Relaxed structures: Ti2InC

One point defect at a time was put into Ti2InC: C vacancy; Ti vacancy; Ti-on-In antisite. The perfect cell has 32 atoms. Its lattice was held, and the atoms relaxed.

A neutral Ti vacancy in Ti2InC (P63/mmc), 32-atom cell, relaxed in PBEsol (Quantum ESPRESSO):
{"group": "P3m1", "cell": {"a": 6.214, "c": 14.025}, "sites": [["C", "1c", "2/3", "1/3", 0.0008], ["C", "1c", "2/3", "1/3", 0.5028], ["C", "3d", 0.1667, 0.3335, 0.0006], ["C", "3d", 0.1734, 0.3468, 0.4962], ["In", "1a", 0, 0, 0.2516], ["In", "1b", "1/3", "2/3", 0.7498], ["In", "3d", 0.3314, 0.1657, 0.7484], ["In", "3d", 0.5013, 0.0027, 0.2501], ["Ti", "1a", 0, 0, 0.9218], ["Ti", "1b", "1/3", "2/3", 0.0796], ["Ti", "1b", "1/3", "2/3", 0.4159], ["Ti", "3d", 0.0069, 0.5034, 0.5777], ["Ti", "3d", 0.3239, 0.1619, 0.4254], ["Ti", "3d", 0.3333, 0.1667, 0.0793], ["Ti", "3d", 0.5, 0.0001, 0.9219]]}

A neutral Ti-on-In antisite in Ti2InC (P63/mmc), 32-atom cell, relaxed in PBEsol (Quantum ESPRESSO):
{"group": "P-6m2", "cell": {"a": 6.214, "c": 14.025}, "sites": [["C", "2i", "2/3", "1/3", 0.2493], ["C", "6n", 0.1665, 0.3329, 0.2511], ["In", "1d", "1/3", "2/3", 0.5], ["In", "3j", 0.5017, 0.0034, 0], ["In", "3k", 0.3331, 0.1666, 0.5], ["Ti", "1a", 0, 0, 0], ["Ti", "2g", 0, 0, 0.33], ["Ti", "2h", "1/3", "2/3", 0.1696], ["Ti", "6n", 0.3297, 0.1649, 0.1708], ["Ti", "6n", 0.5002, 0.0005, 0.3285]]}
